Relaxed structures: Sn4PbGe3

Shear strain was applied to Sn4PbGe3 between [010] and [001]. The strain is the decrease of the right angle between them, in hundredths of a radian. Indices refer to the conventional cell of the ordered crystal (Pm). Only the atoms relaxed in the strained cells.

Sn4PbGe3 (Pm), +0.75% shear strain between [010] and [001], relaxed in PBEsol:
8
Lattice="0 -0.0096 6.313 -4.3954 -0.0165 0 -0.0333 -8.8788 0" pbc="T T T"
Ge -2.203 -2.085 0.115
Sn -2.214 -4.394 1.45
Ge -2.198 -0.046 1.533
Sn -0.033 -8.864 3.047
Pb -0.017 -4.485 3.291
Ge -0.028 -6.798 4.692
Sn -4.401 -2.127 4.911
Sn -2.226 -6.804 6.213

Sn4PbGe3 (Pm), +1.5% shear strain between [010] and [001], relaxed in PBEsol:
8
Lattice="-0.0001 -0.0096 6.313 -4.3954 -0.033 0 -0.0666 -8.8788 0" pbc="T T T"
Ge -2.208 -2.093 0.115
Sn -2.231 -4.403 1.45
Ge -2.198 -0.055 1.533
Sn -0.067 -8.864 3.047
Pb -0.034 -4.485 3.291
Ge -0.056 -6.798 4.692
Sn -4.406 -2.144 4.911
Sn -2.254 -6.812 6.213

Sn4PbGe3 (Pm), +2.25% shear strain between [010] and [001], relaxed in PBEsol:
8
Lattice="-0.0001 -0.0096 6.313 -4.3954 -0.0494 0 -0.0999 -8.8788 0" pbc="T T T"
Ge -2.214 -2.101 0.115
Sn -2.248 -4.411 1.449
Ge -2.199 -0.063 1.533
Sn -0.1 -8.864 3.047
Pb -0.051 -4.485 3.291
Ge -0.083 -6.798 4.692
Sn -4.412 -2.16 4.911
Sn -2.281 -6.82 6.213
